Relaxed structures: PbCdOCl2

Films of PbCdOCl2 were cut with (001) or (010) faces. Each has the bulk's composition, and bare surfaces. The in-plane lattice was held at the bulk's, and all atoms relaxed.

The (001) surface of PbCdOCl2 (P21/c), 8.9 Å film, relaxed in HSE06:
30
Lattice="6.3992 0 0 0 12.3423 0 0 0 20.7313" pbc="T T F"
O 4.5 8.969 5.24
Pb 5.735 10.14 6.339
Cd 3.508 7.735 6.513
Cl 3.921 5.214 6.897
Cl 1.066 7.711 7.066
Cl 3.347 0.04 7.332
Cl 0.135 2.214 7.623
O 4.617 9.171 8.187
Pb 1.568 4.664 8.292
Cd 4.261 2.115 8.476
Cd 3.52 10.652 9.308
O 2.843 3.299 9.568
Pb 5.689 8.108 9.747
Cl 1.07 10.459 9.946
Cl 2.918 6.627 10.101
Cl 4.375 0.456 10.63
Cl 6.222 4.287 10.785
Pb 1.604 1.937 10.984
O 4.45 9.47 11.163
Cd 3.773 4.481 11.424
Cd 3.031 8.287 12.255
Pb 5.724 10.835 12.439
O 2.675 3 12.544
Cl 0.758 8.385 13.108
Cl 3.946 6.211 13.4
Cl 6.227 1.54 13.665
Cl 3.371 11.385 13.834
Cd 3.785 1.564 14.218
Pb 1.557 3.969 14.392
O 2.792 2.798 15.492

The (001) surface of PbCdOCl2 (P21/c), 8.9 Å film, relaxed in PBEsol:
30
Lattice="6.2739 0 0 0 12.0491 0 0 0 20.7313" pbc="T T F"
O 4.47 8.699 5.242
Pb 5.691 9.905 6.364
Cd 3.508 7.508 6.585
Cl 3.902 4.984 7.021
Cl 1.066 7.505 7.085
Cl 3.344 0.082 7.341
Cl 0.222 2.102 7.693
O 4.559 8.928 8.176
Pb 1.462 4.602 8.327
Cd 4.211 2.182 8.486
Cd 3.504 10.443 9.295
O 2.766 3.256 9.621
Pb 5.62 7.853 9.773
Cl 1.059 10.219 9.934
Cl 2.843 6.544 10.087
Cl 4.306 0.52 10.644
Cl 6.09 4.195 10.797
Pb 1.53 1.828 10.958
O 4.384 9.28 11.111
Cd 3.646 4.419 11.436
Cd 2.938 8.207 12.245
Pb 5.688 10.626 12.405
O 2.59 2.903 12.555
Cl 0.653 8.127 13.038
Cl 3.805 6.106 13.391
Cl 6.084 1.481 13.646
Cl 3.248 11.009 13.71
Cd 3.642 1.483 14.147
Pb 1.459 3.88 14.368
O 2.679 2.675 15.49

The (001) surface of PbCdOCl2 (P21/c), 8.9 Å film, relaxed in r2SCAN:
30
Lattice="6.3691 0 0 0 12.1385 0 0 0 20.7313" pbc="T T F"
O 4.558 8.778 5.256
Pb 5.786 9.985 6.349
Cd 3.574 7.59 6.598
Cl 1.108 7.573 7.042
Cl 4.01 5.031 7.058
Cl 3.365 0.107 7.369
Cl 0.211 2.089 7.637
O 4.658 9.006 8.185
Pb 1.494 4.588 8.287
Cd 4.299 2.241 8.492
Cd 3.599 10.535 9.303
O 2.781 3.272 9.61
Pb 5.672 7.896 9.774
Cl 1.15 10.218 10.015
Cl 2.827 6.607 10.082
Cl 4.431 0.538 10.649
Cl 6.108 4.149 10.717
Pb 1.586 1.827 10.957
O 4.477 9.341 11.122
Cd 3.659 4.465 11.428
Cd 2.959 8.311 12.239
Pb 5.764 10.657 12.444
O 2.6 2.937 12.546
Cl 0.678 8.158 13.095
Cl 3.893 6.177 13.362
Cl 6.15 1.504 13.69
Cl 3.248 11.101 13.673
Cd 3.684 1.521 14.133
Pb 1.472 3.915 14.382
O 2.7 2.709 15.475

The (010) surface of PbCdOCl2 (P21/c), 12.1 Å film, relaxed in HSE06:
20
Lattice="6.0034 0.0153 0 -0.6083 6.3703 0 0 0 24.1223" pbc="T T F"
Cl 4.798 3.068 6.043
Pb 3.656 5.152 7.651
Cl 1.203 0.446 7.751
Cd 0.447 2.811 7.881
O 2.054 4.002 8.819
O 5.04 4.082 9.095
Cl 4.226 0.579 10.11
Cd 3.467 2.961 10.224
Pb 0.615 5.23 10.172
Cl 1.204 2.458 11.574
Cl 4.191 3.927 12.548
Cd 1.928 3.425 13.898
Pb 4.781 1.156 13.95
Cl 1.169 5.807 14.012
O 0.355 2.304 15.028
O 3.341 2.383 15.303
Cd 4.949 3.575 16.242
Cl 4.192 5.94 16.371
Pb 1.739 1.233 16.471
Cl 0.597 3.317 18.079

The (010) surface of PbCdOCl2 (P21/c), 12.1 Å film, relaxed in PBEsol:
20
Lattice="5.933 0.0002 0 -0.6171 6.2435 0 0 0 24.1223" pbc="T T F"
Cl 4.651 2.939 6.187
Pb 3.618 5.098 7.721
Cl 1.223 0.423 7.843
Cd 0.418 2.75 7.973
O 2.025 3.935 8.881
O 4.974 4.002 9.181
Cl 4.2 0.517 10.221
Cd 3.41 2.874 10.266
Pb 0.617 5.164 10.285
Cl 1.156 2.382 11.561
Cl 4.16 3.862 12.562
Pb 4.699 1.08 13.837
Cd 1.906 3.369 13.856
Cl 1.116 5.727 13.902
O 0.342 2.242 14.941
O 3.291 2.309 15.241
Cd 4.898 3.494 16.149
Cl 4.092 5.821 16.28
Pb 1.698 1.146 16.402
Cl 0.665 3.305 17.935

The (010) surface of PbCdOCl2 (P21/c), 12.1 Å film, relaxed in r2SCAN:
20
Lattice="5.9721 -0.0037 0 -0.6252 6.3384 0 0 0 24.1223" pbc="T T F"
Cl 4.615 2.844 6.263
Pb 3.645 5.137 7.672
Cl 1.289 0.459 7.813
Cd 0.423 2.778 8.026
O 2.05 4.022 8.871
O 5.028 4.113 9.167
Cl 4.281 0.605 10.125
Pb 0.639 5.278 10.243
Cd 3.454 2.969 10.256
Cl 1.183 2.393 11.541
Cl 4.164 3.942 12.582
Pb 4.708 1.057 13.879
Cd 1.893 3.366 13.866
Cl 1.065 5.729 13.997
O 0.318 2.222 14.956
O 3.297 2.313 15.251
Cd 4.924 3.557 16.096
Cl 4.058 5.875 16.309
Pb 1.702 1.198 16.45
Cl 0.732 3.491 17.859
